Relaxed structures: Ta5Mo4

Films of Ta5Mo4 with (100) faces were cut to different thicknesses. Each has the bulk's composition, and bare surfaces. The in-plane lattice was held at the bulk's, and all atoms relaxed.

Ta5Mo4 (I4/mmm), relaxed in PBEsol:
{"group": "I4/mmm", "cell": {"a": 9.637, "c": 3.195}, "sites": [["Mo", "8h", 0.1686, 0.1686, 0.5], ["Ta", "2a", 0, 0, 0], ["Ta", "8i", 0, 0.3264, 0]]}

The (100) surface of Ta5Mo4 (I4/mmm), 4.8 Å film, relaxed in r2SCAN:
9
Lattice="9.7076 0 0 0 3.2135 0 0 0 16.3458" pbc="T T F"
Ta 0 0 6.682
Mo 3.195 0 6.87
Mo 6.513 0 6.87
Ta 1.581 1.607 8.173
Ta 4.854 1.607 8.173
Ta 8.127 1.607 8.173
Mo 3.195 0 9.476
Mo 6.513 0 9.476
Ta 0 0 9.664

The (100) surface of Ta5Mo4 (I4/mmm), 4.8 Å film, relaxed in PBEsol:
9
Lattice="9.6369 0 0 0 3.195 0 0 0 16.3458" pbc="T T F"
Ta 0 0 6.699
Mo 3.193 0 6.824
Mo 6.444 0 6.824
Ta 1.604 1.597 8.173
Ta 4.818 1.597 8.173
Ta 8.033 1.597 8.173
Mo 3.193 0 9.522
Mo 6.444 0 9.522
Ta 0 0 9.647

The (100) surface of Ta5Mo4 (I4/mmm), 9.6 Å film, relaxed in r2SCAN:
18
Lattice="9.7076 0 0 0 3.2135 0 0 0 21.1646" pbc="T T F"
Ta 0 0 6.495
Mo 2.9 0 6.658
Mo 6.808 0 6.658
Ta 4.854 1.607 8.002
Ta 1.617 1.607 8.205
Ta 8.09 1.607 8.205
Mo 3.213 0 9.746
Mo 6.495 0 9.746
Ta 0 0 9.937
Ta 4.854 1.607 11.227
Mo 1.641 1.607 11.419
Mo 8.067 1.607 11.419
Ta 3.237 0 12.959
Ta 6.471 0 12.959
Ta 0 0 13.163
Mo 1.954 1.607 14.507
Mo 7.754 1.607 14.507
Ta 4.854 1.607 14.67

The (100) surface of Ta5Mo4 (I4/mmm), 9.6 Å film, relaxed in PBEsol:
18
Lattice="9.6369 0 0 0 3.195 0 0 0 21.1646" pbc="T T F"
Ta 0 0 6.515
Mo 2.908 0 6.697
Mo 6.729 0 6.697
Ta 4.818 1.597 8.015
Ta 1.604 1.597 8.22
Ta 8.033 1.597 8.22
Mo 3.19 0 9.751
Mo 6.447 0 9.751
Ta 0 0 9.926
Ta 4.818 1.597 11.238
Mo 1.628 1.597 11.414
Mo 8.009 1.597 11.414
Ta 3.215 0 12.944
Ta 6.422 0 12.944
Ta 0 0 13.15
Mo 1.911 1.597 14.468
Mo 7.726 1.597 14.468
Ta 4.818 1.597 14.649

The (100) surface of Ta5Mo4 (I4/mmm), 14.5 Å film, relaxed in r2SCAN:
27
Lattice="9.7076 0 0 0 3.2135 0 0 0 25.9834" pbc="T T F"
Ta 0 0 6.486
Mo 2.961 0 6.67
Mo 6.747 0 6.67
Ta 4.854 1.607 8.041
Ta 1.636 1.607 8.165
Ta 8.071 1.607 8.165
Mo 3.219 0 9.766
Mo 6.489 0 9.766
Ta 0 0 9.873
Ta 4.854 1.607 11.288
Mo 1.646 1.607 11.37
Mo 8.061 1.607 11.37
Ta 0 0 12.992
Ta 3.181 0 12.992
Ta 6.526 0 12.992
Mo 1.646 1.607 14.614
Mo 8.061 1.607 14.614
Ta 4.854 1.607 14.696
Ta 0 0 16.11
Mo 3.219 0 16.218
Mo 6.489 0 16.218
Ta 1.636 1.607 17.818
Ta 8.071 1.607 17.818
Ta 4.854 1.607 17.943
Mo 2.961 0 19.313
Mo 6.747 0 19.313
Ta 0 0 19.498

The (100) surface of Ta5Mo4 (I4/mmm), 14.5 Å film, relaxed in PBEsol:
27
Lattice="9.6369 0 0 0 3.195 0 0 0 25.9834" pbc="T T F"
Ta 0 0 6.525
Mo 2.973 0 6.726
Mo 6.664 0 6.726
Ta 4.818 1.597 8.071
Ta 1.622 1.597 8.195
Ta 8.015 1.597 8.195
Mo 3.195 0 9.787
Mo 6.442 0 9.787
Ta 0 0 9.878
Ta 4.818 1.597 11.307
Mo 1.631 1.597 11.385
Mo 8.006 1.597 11.385
Ta 0 0 12.992
Ta 3.165 0 12.992
Ta 6.472 0 12.992
Mo 1.631 1.597 14.599
Mo 8.006 1.597 14.599
Ta 4.818 1.597 14.676
Ta 0 0 16.106
Mo 3.195 0 16.196
Mo 6.442 0 16.196
Ta 1.622 1.597 17.788
Ta 8.015 1.597 17.788
Ta 4.818 1.597 17.913
Mo 2.973 0 19.257
Mo 6.664 0 19.257
Ta 0 0 19.459

The (100) surface of Ta5Mo4 (I4/mmm), 19.3 Å film, relaxed in r2SCAN:
36
Lattice="9.7076 0 0 0 3.2135 0 0 0 30.8021" pbc="T T F"
Ta 0 0 6.471
Mo 2.96 0 6.655
Mo 6.748 0 6.655
Ta 4.854 1.607 8.02
Ta 1.634 1.607 8.15
Ta 8.073 1.607 8.15
Mo 3.219 0 9.749
Mo 6.489 0 9.749
Ta 0 0 9.866
Ta 4.854 1.607 11.265
Mo 1.645 1.607 11.359
Mo 8.062 1.607 11.359
Ta 0 0 12.997
Ta 3.172 0 12.964
Ta 6.535 0 12.964
Mo 1.641 1.607 14.617
Mo 8.067 1.607 14.617
Ta 4.854 1.607 14.657
Ta 0 0 16.145
Mo 3.213 0 16.185
Mo 6.494 0 16.185
Ta 1.682 1.607 17.838
Ta 4.854 1.607 17.805
Ta 8.026 1.607 17.838
Mo 3.208 0 19.443
Mo 6.499 0 19.443
Ta 0 0 19.537
Ta 4.854 1.607 20.936
Mo 1.635 1.607 21.053
Mo 8.072 1.607 21.053
Ta 3.22 0 22.652
Ta 6.488 0 22.652
Ta 0 0 22.782
Mo 1.894 1.607 24.148
Mo 7.813 1.607 24.148
Ta 4.854 1.607 24.332

The (100) surface of Ta5Mo4 (I4/mmm), 19.3 Å film, relaxed in PBEsol:
36
Lattice="9.6369 0 0 0 3.195 0 0 0 30.8021" pbc="T T F"
Ta 0 0 6.53
Mo 2.968 0 6.728
Mo 6.669 0 6.728
Ta 4.818 1.597 8.067
Ta 1.62 1.597 8.199
Ta 8.017 1.597 8.199
Mo 3.196 0 9.789
Mo 6.441 0 9.789
Ta 0 0 9.886
Ta 4.818 1.597 11.301
Mo 1.63 1.597 11.392
Mo 8.007 1.597 11.392
Ta 0 0 13.011
Ta 3.156 0 12.98
Ta 6.481 0 12.98
Mo 1.626 1.597 14.621
Mo 8.011 1.597 14.621
Ta 4.818 1.597 14.655
Ta 0 0 16.147
Mo 3.193 0 16.181
Mo 6.444 0 16.181
Ta 1.662 1.597 17.822
Ta 4.818 1.597 17.791
Ta 7.975 1.597 17.822
Mo 3.189 0 19.41
Mo 6.448 0 19.41
Ta 0 0 19.501
Ta 4.818 1.597 20.916
Mo 1.623 1.597 21.013
Mo 8.014 1.597 21.013
Ta 3.198 0 22.603
Ta 6.439 0 22.603
Ta 0 0 22.736
Mo 1.85 1.597 24.074
Mo 7.787 1.597 24.074
Ta 4.818 1.597 24.273
